Computed properties of SnIn2ZrO6 (R32)

This crystal was derived from PbAl2HfO6 (R32; itself made from LaAlO3 by substitution) by replacing Hf by Zr, then replacing Al by In, then replacing Pb by Sn.

Method
VASP relaxed the cell in r2SCAN, with PBE PAW potentials (O, Zr_sv, In_d, Sn_d), a 520 eV cutoff, Gaussian smearing of 0.02 eV. That geometry also served for the hybrid HSE06@PBE (GPAW). A copy was also relaxed with PBE (VASP).

Computing times, on virtual CPUs of a shared server
Method | k-points | One run
r2SCAN (VASP) | 6×6×6 | not given
r2SCAN (GPAW) | 6×6×6 | 6.1 min on 6 CPUs
PBE (VASP) | 6×6×6 | not given
mBJ (VASP) | 6×6×6 | not given
HSE06@PBE (GPAW) | 3×3×3 | 3.3 min on 4 CPUs
One run is the wall time to compute the 10-atom cell from scratch, at fixed geometry with those k-points, plus any analysis of its bands, orbitals and charges, which differs between methods.

A machine-learned potential finds that this structure, once disturbed, distorts and gains at least 169 meV per atom. The HSE06@PBE k-mesh misses a band edge, which was reached by a step of 0.18 eV along the r2SCAN bands. In r2SCAN, the valence edge lies off the points of symmetry and was only roughly located, which at times puts the hole mass 10% or more off.

Properties
Property | r2SCAN | HSE06@PBE | PBE
Band gap (eV) | 1.57 | 2.49 | 1.26
Formation energy (eV/atom) | −1.987 | n/a | −1.754
Volume per atom (Å³) | 13.44 | n/a | 13.90
Harmonic-mean electron mass (m_e) | n/a | n/a | 0.894
Harmonic-mean hole mass (m_e) | 1.80 | n/a | 1.86

In r2SCAN the gap is indirect; the valence edge is mainly O p and Sn s; the conduction edge is mainly Zr d.

Stability
At 0 K, the machine-learned potential MACE-MPA-0 finds it unstable, with imaginary vibration at the zone centre (down to 258i cm⁻¹).

Structure
{"space_group": "R32 (No. 155, hexagonal axes)", "abc_angstrom": [5.77, 5.77, 13.987], "angles": [90, 90, 120], "sites": [["O", "9d", 0, 0.3974, 0], ["O", "9e", 0, 0.6546, 0.5], ["In", "6c", 0, 0, 0.2499], ["Zr", "3b", 0, 0, 0.5], ["Sn", "3a", 0, 0, 0]]}